Relaxed structures: GeSi5N8

One point defect at a time was put into GeSi5N8: N vacancy (site 6 of 8); Ge-on-N antisite (site 6 of 8); Si interstitial. The perfect cell has 28 atoms. Its lattice was held, and the atoms relaxed.

A neutral N vacancy (site 6 of 8) in GeSi5N8 (Pm), 28-atom cell, spin-polarized, relaxed in PBE (Quantum ESPRESSO):
27
Lattice="0 -5.9138 0 7.7461 0 -0.021 3.8549 2.9569 6.6917" pbc="T T T"
N 5.275 -2.957 0.271
N 5.275 0 0.261
Si 5.264 -4.437 1.19
Si 5.264 -1.477 1.19
Si 2.235 -4.478 1.558
Si 2.235 -1.436 1.558
N 1.402 -2.957 2.011
N 3.869 -4.431 2.231
N 6.714 -4.438 2.174
N 3.869 -1.483 2.231
N 6.714 -1.476 2.174
Si 7.536 -2.957 2.672
Si 7.533 0 2.696
Si 4.122 -1.48 3.947
Si 4.122 1.48 3.947
N 7.662 -2.957 4.414
N 7.67 0 4.437
N 4.913 -2.957 4.459
N 4.914 0 4.457
N 10.288 -1.475 4.626
N 10.288 1.475 4.626
Ge 9.359 -2.957 5.116
Ge 9.369 0 5.14
Si 6.309 -2.957 5.511
Si 6.295 0 5.525
N 6.265 -1.486 6.48
N 6.265 1.486 6.48

A neutral Ge-on-N antisite (site 6 of 8) in GeSi5N8 (Pm), 28-atom cell, spin-polarized, relaxed in PBE (Quantum ESPRESSO):
28
Lattice="0 -5.9138 0 7.7461 0 -0.021 3.8549 2.9569 6.6917" pbc="T T T"
N 5.331 -2.957 0.304
N 5.299 0 0.333
Ge 0.597 0 0.863
Si 5.216 -4.417 1.237
Si 5.216 -1.497 1.237
Si 2.257 -4.41 1.508
Si 2.257 -1.504 1.508
N 1.342 -2.957 1.947
N 3.831 -4.42 2.277
N 3.831 -1.493 2.277
N 6.516 -4.372 2.396
N 6.516 -1.541 2.396
Si 7.504 -2.957 2.729
Si 7.272 0 2.826
Si 4.188 -1.488 3.982
Si 4.188 1.488 3.982
N 7.773 -2.957 4.436
N 7.768 0 4.444
N 4.987 -2.957 4.512
N 4.997 0 4.479
N 10.376 -1.478 4.71
N 10.376 1.478 4.71
Ge 9.443 -2.957 5.186
Ge 9.447 0 5.171
Si 6.429 -2.957 5.525
Si 6.42 0 5.514
N 6.518 -1.444 6.451
N 6.518 1.444 6.451

A neutral Si interstitial in GeSi5N8 (Pm), 28-atom cell, relaxed in PBE (Quantum ESPRESSO):
29
Lattice="0 -5.9138 0 7.7461 0 -0.021 3.8549 2.9569 6.6917" pbc="T T T"
Si 0.375 -2.259 0.077
N 5.302 -2.951 0.255
N 5.318 -0.007 0.282
Si 5.26 -4.428 1.175
Si 5.283 -1.483 1.194
Si 2.219 -4.447 1.531
Si 2.239 -1.391 1.6
N 1.319 -2.91 1.921
N 1.357 0.04 2.102
N 3.835 -4.394 2.173
N 6.687 -4.418 2.198
N 3.848 -1.491 2.194
N 6.617 -1.491 2.333
Si 7.461 -2.956 2.759
Si 7.441 0.006 2.77
Si 4.133 -1.477 3.902
Si 4.116 1.481 3.872
N 4.995 0.012 4.192
N 4.924 -2.967 4.435
N 7.708 -2.998 4.456
N 7.591 -0.019 4.495
N 10.256 1.465 4.525
N 10.301 -1.47 4.611
Ge 9.418 -2.965 5.15
Ge 9.315 -0.003 5.092
Si 6.327 -2.977 5.508
Si 6.135 -0.075 5.576
N 6.362 -1.573 6.498
N 6.264 1.489 6.511
